Relaxed structures: Ca2Cu3Zn

Films of Ca2Cu3Zn with (10-10) faces were cut to different thicknesses. Each has the bulk's composition, and bare surfaces. Indices refer to the conventional cell of the ordered crystal (P63/mmc). The in-plane lattice was held at the bulk's, and all atoms relaxed.

Ca2Cu3Zn (P63/mmc), relaxed in PBEsol:
{"group": "P6_3/mmc", "cell": {"a": 5.309, "c": 8.451}, "sites": [["Ca", "4f", "1/3", "2/3", 0.0592], ["Cu", "6h", 0.1655, 0.3309, 0.75], ["Zn", "2a", 0, 0, 0]]}

Ca2Cu3Zn (P63/mmc), relaxed in r2SCAN+rVV10:
{"group": "P6_3/mmc", "cell": {"a": 5.333, "c": 8.476}, "sites": [["Ca", "4f", "1/3", "2/3", 0.0589], ["Cu", "6h", 0.1647, 0.3294, 0.75], ["Zn", "2a", 0, 0, 0]]}

The (10-10) surface of Ca2Cu3Zn (P63/mmc), 4.6 Å film, relaxed in r2SCAN:
12
Lattice="5.3623 0 0 0 8.5133 0 0 0 16.0652" pbc="T T F"
Ca 0 0.257 6.312
Ca 0 3.999 6.312
Cu 2.681 2.128 6.501
Cu 1.229 6.385 7.726
Cu 4.133 6.385 7.726
Zn 2.681 0 8.033
Zn 2.681 4.257 8.033
Cu 1.229 2.128 8.339
Cu 4.133 2.128 8.339
Cu 2.681 6.385 9.564
Ca 0 4.514 9.753
Ca 0 8.256 9.753

The (10-10) surface of Ca2Cu3Zn (P63/mmc), 4.6 Å film, relaxed in PBEsol:
12
Lattice="5.309 0 0 0 8.4506 0 0 0 16.0652" pbc="T T F"
Ca 0 0.268 6.337
Ca 0 3.957 6.337
Cu 2.655 2.113 6.491
Cu 1.226 6.338 7.713
Cu 4.083 6.338 7.713
Zn 2.655 0 8.033
Zn 2.655 4.225 8.033
Cu 1.226 2.113 8.352
Cu 4.083 2.113 8.352
Cu 2.655 6.338 9.574
Ca 0 4.494 9.728
Ca 0 8.182 9.728

The (10-10) surface of Ca2Cu3Zn (P63/mmc), 4.6 Å film, relaxed in r2SCAN+rVV10:
12
Lattice="5.3328 0 0 0 8.476 0 0 0 16.0652" pbc="T T F"
Ca 0 0.251 6.302
Ca 0 3.987 6.302
Cu 2.666 2.119 6.498
Cu 1.226 6.357 7.725
Cu 4.107 6.357 7.725
Zn 2.666 0 8.033
Zn 2.666 4.238 8.033
Cu 1.226 2.119 8.341
Cu 4.107 2.119 8.341
Cu 2.666 6.357 9.567
Ca 0 4.489 9.763
Ca 0 8.225 9.763

The (10-10) surface of Ca2Cu3Zn (P63/mmc), 9.2 Å film, relaxed in r2SCAN:
24
Lattice="5.3623 0 0 0 8.5133 0 0 0 20.6629" pbc="T T F"
Ca 0 0.271 6.29
Ca 0 3.985 6.29
Cu 2.681 2.128 6.757
Cu 1.351 6.385 7.558
Cu 4.012 6.385 7.558
Zn 2.681 4.268 7.955
Zn 2.681 8.502 7.955
Cu 1.259 2.128 8.731
Cu 4.103 2.128 8.731
Ca 0 4.762 9.597
Ca 0 8.008 9.597
Cu 2.681 6.385 9.68
Cu 0 2.128 10.982
Ca 2.681 0.505 11.065
Ca 2.681 3.751 11.065
Cu 1.422 6.385 11.932
Cu 3.94 6.385 11.932
Zn 0 0.012 12.708
Zn 0 4.245 12.708
Cu 1.33 2.128 13.105
Cu 4.032 2.128 13.105
Cu 0 6.385 13.906
Ca 2.681 4.528 14.373
Ca 2.681 8.242 14.373

The (10-10) surface of Ca2Cu3Zn (P63/mmc), 9.2 Å film, relaxed in PBEsol:
24
Lattice="5.309 0 0 0 8.4506 0 0 0 20.6629" pbc="T T F"
Ca 0 0.288 6.335
Ca 0 3.937 6.335
Cu 2.655 2.113 6.753
Cu 1.322 6.338 7.562
Cu 3.987 6.338 7.562
Zn 2.655 4.238 7.977
Zn 2.655 8.438 7.977
Cu 1.256 2.113 8.745
Cu 4.053 2.113 8.745
Ca 0 4.728 9.601
Ca 0 7.948 9.601
Cu 2.655 6.338 9.679
Cu 0 2.113 10.984
Ca 2.655 0.503 11.062
Ca 2.655 3.723 11.062
Cu 1.398 6.338 11.918
Cu 3.911 6.338 11.918
Zn 0 0.013 12.686
Zn 0 4.213 12.686
Cu 1.332 2.113 13.101
Cu 3.977 2.113 13.101
Cu 0 6.338 13.909
Ca 2.655 4.514 14.328
Ca 2.655 8.162 14.328

The (10-10) surface of Ca2Cu3Zn (P63/mmc), 9.2 Å film, relaxed in r2SCAN+rVV10:
24
Lattice="5.3328 0 0 0 8.476 0 0 0 20.6629" pbc="T T F"
Ca 0 0.269 6.288
Ca 0 3.969 6.288
Cu 2.666 2.119 6.764
Cu 1.341 6.357 7.562
Cu 3.992 6.357 7.562
Zn 2.666 4.248 7.966
Zn 2.666 8.466 7.966
Cu 1.255 2.119 8.742
Cu 4.077 2.119 8.742
Ca 0 4.74 9.598
Ca 0 7.974 9.598
Cu 2.666 6.357 9.677
Cu 0 2.119 10.985
Ca 2.666 0.502 11.065
Ca 2.666 3.736 11.065
Cu 1.411 6.357 11.921
Cu 3.922 6.357 11.921
Zn 0 0.01 12.697
Zn 0 4.228 12.697
Cu 1.326 2.119 13.101
Cu 4.007 2.119 13.101
Cu 0 6.357 13.899
Ca 2.666 4.507 14.375
Ca 2.666 8.207 14.375

The (10-10) surface of Ca2Cu3Zn (P63/mmc), 13.8 Å film, relaxed in r2SCAN:
36
Lattice="5.3623 0 0 0 8.5133 0 0 0 25.2607" pbc="T T F"
Ca 0 0.281 6.274
Ca 0 3.976 6.274
Cu 2.681 2.128 6.785
Cu 1.353 6.385 7.542
Cu 4.01 6.385 7.542
Zn 2.681 4.274 7.941
Zn 2.681 8.496 7.941
Cu 1.255 2.128 8.761
Cu 4.107 2.128 8.761
Ca 0 4.747 9.555
Ca 0 8.023 9.555
Cu 2.681 6.385 9.681
Ca 2.681 0.512 11.069
Cu 0 2.128 11.121
Ca 2.681 3.744 11.069
Cu 1.331 6.385 11.89
Cu 4.031 6.385 11.89
Zn 0 0 12.63
Zn 0 4.257 12.63
Cu 1.331 2.128 13.371
Cu 4.031 2.128 13.371
Cu 0 6.385 14.14
Ca 2.681 4.769 14.191
Ca 2.681 8.001 14.191
Cu 2.681 2.128 15.58
Ca 0 0.49 15.705
Ca 0 3.767 15.705
Cu 1.255 6.385 16.499
Cu 4.107 6.385 16.499
Zn 2.681 0.017 17.319
Zn 2.681 4.24 17.319
Cu 1.353 2.128 17.718
Cu 4.01 2.128 17.718
Cu 2.681 6.385 18.476
Ca 0 4.537 18.987
Ca 0 8.233 18.987

The (10-10) surface of Ca2Cu3Zn (P63/mmc), 13.8 Å film, relaxed in PBEsol:
36
Lattice="5.309 0 0 0 8.4506 0 0 0 25.2607" pbc="T T F"
Ca 0 0.296 6.336
Ca 0 3.929 6.336
Cu 2.655 2.113 6.802
Cu 1.324 6.338 7.566
Cu 3.985 6.338 7.566
Zn 2.655 4.243 7.987
Zn 2.655 8.433 7.987
Cu 1.253 2.113 8.797
Cu 4.056 2.113 8.797
Ca 0 4.715 9.582
Ca 0 7.961 9.582
Cu 2.655 6.338 9.697
Ca 2.655 0.511 11.085
Cu 0 2.113 11.124
Ca 2.655 3.715 11.085
Cu 1.323 6.338 11.895
Cu 3.986 6.338 11.895
Zn 0 0 12.63
Zn 0 4.225 12.63
Cu 1.323 2.113 13.366
Cu 3.986 2.113 13.366
Cu 0 6.338 14.136
Ca 2.655 4.736 14.175
Ca 2.655 7.94 14.175
Cu 2.655 2.113 15.564
Ca 0 0.489 15.679
Ca 0 3.736 15.679
Cu 1.253 6.338 16.464
Cu 4.056 6.338 16.464
Zn 2.655 0.017 17.274
Zn 2.655 4.208 17.274
Cu 1.324 2.113 17.694
Cu 3.985 2.113 17.694
Cu 2.655 6.338 18.458
Ca 0 4.522 18.925
Ca 0 8.154 18.925

The (10-10) surface of Ca2Cu3Zn (P63/mmc), 13.8 Å film, relaxed in r2SCAN+rVV10:
36
Lattice="5.3328 0 0 0 8.476 0 0 0 25.2607" pbc="T T F"
Ca 0 0.277 6.285
Ca 0 3.961 6.285
Cu 2.666 2.119 6.804
Cu 1.344 6.357 7.56
Cu 3.989 6.357 7.56
Zn 2.666 4.253 7.967
Zn 2.666 8.461 7.967
Cu 1.252 2.119 8.783
Cu 4.081 2.119 8.783
Ca 0 4.726 9.57
Ca 0 7.988 9.57
Cu 2.666 6.357 9.692
Ca 2.666 0.512 11.078
Cu 0 2.119 11.129
Ca 2.666 3.726 11.078
Cu 1.325 6.357 11.892
Cu 4.008 6.357 11.892
Zn 0 0 12.63
Zn 0 4.238 12.63
Cu 1.325 2.119 13.368
Cu 4.008 2.119 13.368
Cu 0 6.357 14.132
Ca 2.666 4.75 14.183
Ca 2.666 7.964 14.183
Cu 2.666 2.119 15.569
Ca 0 0.488 15.691
Ca 0 3.75 15.691
Cu 1.252 6.357 16.477
Cu 4.081 6.357 16.477
Zn 2.666 0.015 17.293
Zn 2.666 4.223 17.293
Cu 1.344 2.119 17.701
Cu 3.989 2.119 17.701
Cu 2.666 6.357 18.457
Ca 0 4.515 18.976
Ca 0 8.199 18.976
